Relaxed structures: TaRu3Ge2

The outermost plane of Ru on both faces of a (101) film of TaRu3Ge2 was replaced by Ni, Pd or Pt. The film has 24 atoms in its cell. They relaxed, at the in-plane lattice that an earlier step gave it.

A (101) film of TaRu3Ge2, about 11 Å thick (on the ordered crystal's own axes), relaxed in PBEsol:
24
Lattice="9.9064 0 0 0 2.9936 0 0 0 23.4948" pbc="T T F"
Ge 6.278 0 6.434
Ru 1.188 1.497 6.746
Ta 9.167 0 7.253
Ru 4.503 1.497 7.613
Ge 2.513 0 8.248
Ru 7.264 1.497 8.418
Ge 5.27 0 9.375
Ru 0.282 1.497 9.375
Ta 8.231 0 10.267
Ru 3.181 1.497 10.329
Ge 1.272 0 11.233
Ru 6.108 1.497 11.254
Ru 9.182 1.497 12.241
Ge 4.112 0 12.262
Ta 7.059 0 13.227
Ru 2.203 1.497 13.166
Ge 0.114 0 14.119
Ru 5.102 1.497 14.12
Ru 8.026 1.497 15.077
Ge 2.871 0 15.247
Ru 0.881 1.497 15.881
Ta 6.124 0 16.242
Ru 4.196 1.497 16.749
Ge 9.012 0 17.061

A (101) film of TaRu3Ge2, about 11 Å thick (on the ordered crystal's own axes), with Ni for the outermost Ru, relaxed in PBEsol:
24
Lattice="9.9064 0 0 0 2.9936 0 0 0 23.6275" pbc="T T F"
Ge 6.325 0 6.497
Ni 1.226 1.497 6.919
Ta 9.136 0 7.354
Ru 4.53 1.497 7.651
Ge 2.512 0 8.261
Ru 7.3 1.497 8.503
Ge 5.241 0 9.434
Ru 0.28 1.497 9.41
Ta 8.238 0 10.374
Ru 3.165 1.497 10.373
Ge 1.29 0 11.297
Ru 6.063 1.497 11.321
Ge 4.094 0 12.33
Ru 9.227 1.497 12.307
Ta 7.052 0 13.254
Ru 2.219 1.497 13.254
Ge 0.143 0 14.194
Ru 5.103 1.497 14.217
Ru 7.99 1.497 15.124
Ge 2.872 0 15.367
Ru 0.854 1.497 15.977
Ta 6.154 0 16.274
Ni 4.158 1.497 16.709
Ge 8.965 0 17.131

A (101) film of TaRu3Ge2, about 11 Å thick (on the ordered crystal's own axes), with Pd for the outermost Ru, relaxed in PBEsol:
24
Lattice="9.9064 0 0 0 2.9936 0 0 0 23.6275" pbc="T T F"
Ge 6.273 0 6.524
Pd 1.238 1.497 6.696
Ta 8.988 0 7.349
Ru 4.478 1.497 7.649
Ge 2.483 0 8.297
Ru 7.212 1.497 8.57
Ru 0.221 1.497 9.327
Ge 5.185 0 9.444
Ta 8.226 0 10.422
Ru 3.097 1.497 10.351
Ge 1.28 0 11.253
Ru 5.939 1.497 11.345
Ru 9.351 1.497 12.282
Ge 4.104 0 12.375
Ta 7.065 0 13.206
Ru 2.287 1.497 13.277
Ge 0.198 0 14.183
Ru 5.163 1.497 14.301
Ru 8.079 1.497 15.058
Ge 2.9 0 15.331
Ru 0.906 1.497 15.979
Ta 6.303 0 16.278
Pd 4.145 1.497 16.932
Ge 9.017 0 17.104

A (101) film of TaRu3Ge2, about 11 Å thick (on the ordered crystal's own axes), with Pt for the outermost Ru, relaxed in PBEsol:
24
Lattice="9.9064 0 0 0 2.9936 0 0 0 23.6275" pbc="T T F"
Ge 6.32 0 6.496
Pt 1.256 1.497 6.723
Ta 9.047 0 7.31
Ru 4.536 1.497 7.649
Ge 2.56 0 8.291
Ru 7.258 1.497 8.531
Ru 0.239 1.497 9.376
Ge 5.234 0 9.45
Ta 8.228 0 10.376
Ru 3.156 1.497 10.372
Ge 1.282 0 11.258
Ru 6.033 1.497 11.342
Ru 9.257 1.497 12.286
Ge 4.102 0 12.369
Ta 7.062 0 13.251
Ru 2.228 1.497 13.256
Ge 0.15 0 14.177
Ru 5.145 1.497 14.251
Ru 8.032 1.497 15.096
Ge 2.824 0 15.337
Ru 0.848 1.497 15.979
Ta 6.243 0 16.317
Pt 4.128 1.497 16.905
Ge 8.97 0 17.131
